Crystal record: SnPTe3 (P21/c)

SnPTe3 was built from SnPS3 (P21/c) by replacing S by Te.

Method
Structure relaxed by PBE in the program VASP. Also run on that structure: the hybrid HSE06@PBE (GPAW) and r2SCAN (VASP). Relaxed separately: the machine-learned potential MACE-MPA-0.

Computing times, on virtual CPUs of a shared server
Method | k-points | One run
PBE (VASP) | 4×3×2 | not given
r2SCAN (VASP) | 4×3×2 | not given
HSE06@PBE (GPAW) | 2×2×1 | 3.4 min on 8 CPUs
MACE-MPA-0 | n/a | under 1 s on 1 CPU
One run is the wall time to compute the 20-atom cell from scratch, at fixed geometry with those k-points, plus any analysis of its bands, orbitals and charges, which differs between methods.

The HSE06@PBE k-mesh misses a band edge, which was reached by a step of 0.26 eV along the PBE bands. Spin-orbit coupling is left out of the properties listed below, though the crystal holds Te. The formation energy's elemental references include orthorhombic P. In PBE, the conduction edge lies off the points of symmetry and was only roughly located, which at times puts the electron mass 10% or more off. In PBE, the valence edge lies off the points of symmetry and was only roughly located, which at times puts the hole mass 10% or more off.

Structure
The crystal is monoclinic, P21/c (No. 14), with a = 7.477 Å, b = 8.155 Å, c = 12.979 Å, β = 124.9°. Its sites are P 4e (0.383, 0.098, 0.4333); Te 4e (0.105, 0.971, 0.2264), 4e (0.209, 0.290, 0.0371), 4e (0.387, 0.815, 0.0650); Sn 4e (0.238, 0.608, 0.2037). Sn has 5 Te at 3.10 to 3.37 Å.

Properties
Property | Method and value
Band gap (eV) | PBE gives 0.49, HSE06@PBE gives 0.97, r2SCAN gives 0.66
Formation energy (eV/atom) | PBE gives −0.030, MACE-MPA-0 gives −0.053
Volume per atom (Å³) | PBE gives 32.44, MACE-MPA-0 gives 32.73
Bulk modulus (GPa) | MACE-MPA-0 gives 20
Harmonic-mean electron mass (m_e) | PBE gives 0.351, r2SCAN gives 0.352
Harmonic-mean hole mass (m_e) | PBE gives 1.21, r2SCAN gives 1.16

In PBE the gap is indirect; the valence edge is mainly Te p; the conduction edge is mainly Te p and Sn p.

Stability
At 0 K, MACE-MPA-0 finds no imaginary vibration in a supercell of 80 atoms.